VTi2NbSi8 (Amm2)

VTi2NbSi8 was derived from HfTi2NbSi8 (Amm2; itself made from TiSi2 by substitution) by replacing Hf by V.

The geometry is from PBEsol (Quantum ESPRESSO, 50 Ry cutoff) under symmetry constraints. Single-point runs followed with r2SCAN (VASP). Values from the machine-learned potential PET-OMAD-S follow a separate relaxation.

Computing times, on virtual CPUs of a shared server
Method | k-points | One run
PBEsol (Quantum ESPRESSO) | 9×9×4 | 3.3 min on 8 CPUs
r2SCAN (VASP) | 9×9×4 | not given
PET-OMAD-S | n/a | under 1 s on 1 CPU
One run is the wall time to compute the 12-atom cell from scratch, at fixed geometry with those k-points, plus any analysis of its bands, orbitals and charges, which differs between methods.

The density of states is a broadened average over interpolated bands, and can be 20% or more from the value at the Fermi level itself.

Formation energy (eV/atom): PBEsol gives −0.550, PET-OMAD-S gives −0.568
Volume per atom (Å³): PBEsol gives 13.80, PET-OMAD-S gives 13.81
Bulk modulus (GPa): PET-OMAD-S gives 144
Density of states within 0.4 eV of E_F (states/eV per atom): PBEsol gives 0.44, r2SCAN gives 0.39

It has no band gap in PBEsol.

At 0 K, PET-OMAD-S finds no imaginary vibration in a supercell of 24 atoms.

The crystal is orthorhombic (Amm2). Its primitive cell in POSCAR format:
VTi2NbSi8
1.0
0 -3.4907 0
0 1.7453 6.6654
-7.1185 0 0
Si Ti Nb V
8 2 1 1
Direct
0.5615 0.123 0.5
0.4411 0.8822 0.2412
0.2451 0.4903 0.5
0.7498 0.4995 0.2463
0.5637 0.1273 0
0.4411 0.8822 0.7588
0.2519 0.5039 0
0.7498 0.4995 0.7537
0.1033 0.2067 0.2472
0.1033 0.2067 0.7528
0.8962 0.7924 0.5
0.8932 0.7864 0